Relaxed structures: PdAu

Films of PdAu with (100) faces were cut to different thicknesses. Each has the bulk's composition, and bare surfaces. Indices refer to the conventional cell of the ordered crystal (Pmma). On the hexagonal axes of the simpler crystal in which Pd and Au aren't told apart, (100) is of the type {0001}. The in-plane lattice was held at the bulk's, and all atoms relaxed.

The (100) surface of PdAu (Pmma), 4.7 Å film, relaxed in r2SCAN:
4
Lattice="2.8368 0 0 0 4.8589 0 0 0 15.3318" pbc="T T F"
Au 1.418 3.293 6.448
Pd 0 0.858 6.548
Pd 0 4.001 8.784
Au 1.418 1.566 8.883

The (100) surface of PdAu (Pmma), 4.7 Å film, relaxed in PBEsol:
4
Lattice="2.8059 0 0 0 4.8209 0 0 0 15.3318" pbc="T T F"
Au 1.403 3.241 6.464
Pd 0 0.826 6.556
Pd 0 3.995 8.776
Au 1.403 1.58 8.868

The (100) surface of PdAu (Pmma), 7.0 Å film, relaxed in r2SCAN:
6
Lattice="2.8368 0 0 0 4.8589 0 0 0 17.6636" pbc="T T F"
Pd 0 0.836 6.516
Au 1.418 3.278 6.458
Au 1.418 1.58 8.832
Pd 0 4.022 8.832
Pd 0 0.836 11.148
Au 1.418 3.278 11.206

The (100) surface of PdAu (Pmma), 7.0 Å film, relaxed in PBEsol:
6
Lattice="2.8059 0 0 0 4.8209 0 0 0 17.6636" pbc="T T F"
Pd 0 0.82 6.536
Au 1.403 3.242 6.481
Au 1.403 1.588 8.832
Pd 0 4.012 8.832
Pd 0 0.82 11.127
Au 1.403 3.242 11.183

The (100) surface of PdAu (Pmma), 9.3 Å film, relaxed in r2SCAN:
8
Lattice="2.8368 0 0 0 4.8589 0 0 0 19.9954" pbc="T T F"
Au 1.418 3.317 6.45
Pd 0 0.875 6.507
Au 1.418 1.587 8.831
Pd 0 4.032 8.82
Pd 0 0.827 11.175
Au 1.418 3.272 11.164
Au 1.418 1.542 13.545
Pd 0 3.984 13.489

The (100) surface of PdAu (Pmma), 9.3 Å film, relaxed in PBEsol:
8
Lattice="2.8059 0 0 0 4.8209 0 0 0 19.9954" pbc="T T F"
Pd 0 0.834 6.541
Au 1.403 3.254 6.484
Au 1.403 1.58 8.843
Pd 0 4.007 8.829
Pd 0 0.814 11.166
Au 1.403 3.241 11.152
Au 1.403 1.567 13.511
Pd 0 3.987 13.455

The (100) surface of PdAu (Pmma), 11.7 Å film, relaxed in r2SCAN:
10
Lattice="2.8368 0 0 0 4.8589 0 0 0 22.3272" pbc="T T F"
Au 1.418 3.288 6.435
Pd 0 0.846 6.494
Au 1.418 1.569 8.82
Pd 0 4.012 8.807
Pd 0 0.835 11.164
Au 1.418 3.284 11.164
Au 1.418 1.569 13.508
Pd 0 4.012 13.52
Pd 0 0.846 15.833
Au 1.418 3.288 15.892

The (100) surface of PdAu (Pmma), 11.7 Å film, relaxed in PBEsol:
10
Lattice="2.8059 0 0 0 4.8209 0 0 0 22.3272" pbc="T T F"
Pd 0 0.818 6.538
Au 1.403 3.24 6.482
Au 1.403 1.579 8.841
Pd 0 4.005 8.831
Pd 0 0.825 11.164
Au 1.403 3.255 11.164
Au 1.403 1.579 13.486
Pd 0 4.005 13.496
Pd 0 0.818 15.79
Au 1.403 3.24 15.845
